Relaxed structures: Li3Mg3Hg2

In Li3Mg3Hg2, one Hg atom in 6 (site 2 of 2) was replaced by Al or Cu. All runs used one cell of 24 atoms, in which the atoms and the lattice relaxed.

Li3Mg3Hg2 (P-6m2), relaxed in PBEsol (VASP):
{"group": "P-6m2", "cell": {"a": 6.015, "c": 4.818}, "sites": [["Hg", "1b", 0, 0, 0.5], ["Hg", "1c", "1/3", "2/3", 0], ["Li", "3k", 0.0157, 0.5078, 0.5], ["Mg", "3j", 0.33, 0.165, 0]]}

Al substituting for Hg (site 2 of 2) in Li3Mg3Hg2 (P-6m2), 1 in 6, relaxed in PBEsol (VASP):
{"group": "R32", "cell": {"a": 10.439, "c": 14.39}, "sites": [["Al", "3b", 0, 0, 0.5], ["Hg", "6c", 0, 0, 0.1653], ["Hg", "9d", 0, 0.6662, 0], ["Li", "9d", 0, 0.1586, 0], ["Li", "18f", 0.0008, 0.158, 0.3336], ["Mg", "9e", 0, 0.5028, 0.5], ["Mg", "18f", 0.0004, 0.501, 0.1667]]}

Cu substituting for Hg (site 2 of 2) in Li3Mg3Hg2 (P-6m2), 1 in 6, relaxed in PBEsol (VASP):
{"group": "R32", "cell": {"a": 10.328, "c": 14.437}, "sites": [["Cu", "3b", 0, 0, 0.5], ["Hg", "6c", 0, 0, 0.1664], ["Hg", "9d", 0, 0.6664, 0], ["Li", "9d", 0, 0.1597, 0], ["Li", "18f", 0.0017, 0.1582, 0.3344], ["Mg", "9e", 0, 0.5018, 0.5], ["Mg", "18f", 0.0068, 0.5047, 0.1673]]}
